Relaxed structures: Ta2CuAl

Films of Ta2CuAl with (110) faces were cut to different thicknesses. Each has the bulk's composition, and bare surfaces. Indices refer to the conventional cell of the ordered crystal (Pmmm). On the tetragonal axes of the simpler crystal in which Al and Cu aren't told apart, (110) is of the type {101}. The in-plane lattice was held at the bulk's, and all atoms relaxed.

The (110) surface of Ta2CuAl (Pmmm), 4.6 Å film, relaxed in PBE (Quantum ESPRESSO):
8
Lattice="5.5946 0 0 0 4.9146 0 0 0 15.3203" pbc="T T F"
Al 2.797 3.686 6.019
Cu 0 3.686 6.298
Ta 1.432 1.228 6.797
Ta 4.163 1.228 6.797
Ta 1.432 3.687 8.524
Ta 4.163 3.687 8.524
Cu 0 1.23 9.022
Al 2.797 1.23 9.301

The (110) surface of Ta2CuAl (Pmmm), 7.0 Å film, relaxed in PBE (Quantum ESPRESSO):
12
Lattice="5.5946 0 0 0 4.9146 0 0 0 17.6406" pbc="T T F"
Al 2.797 3.264 6.335
Ta 1.39 0.819 6.568
Ta 4.204 0.819 6.568
Cu 0 3.29 6.594
Cu 0 1.639 8.82
Al 2.797 1.639 8.82
Ta 1.399 4.096 8.82
Ta 4.195 4.096 8.82
Cu 0 4.902 11.047
Ta 1.39 2.458 11.072
Ta 4.204 2.458 11.072
Al 2.797 0.013 11.305

The (110) surface of Ta2CuAl (Pmmm), 9.3 Å film, relaxed in PBE (Quantum ESPRESSO):
16
Lattice="5.5946 0 0 0 4.9146 0 0 0 19.9609" pbc="T T F"
Al 2.797 3.373 6.187
Cu 0 3.377 6.542
Ta 1.417 0.924 6.608
Ta 4.177 0.924 6.608
Ta 1.391 4.039 8.763
Ta 4.203 4.039 8.763
Cu 0 1.608 8.886
Al 2.797 1.595 8.893
Cu 0 0.031 11.075
Al 2.797 0.044 11.068
Ta 1.391 2.515 11.198
Ta 4.203 2.515 11.198
Ta 1.417 0.715 13.353
Ta 4.177 0.715 13.353
Cu 0 3.177 13.419
Al 2.797 3.181 13.773
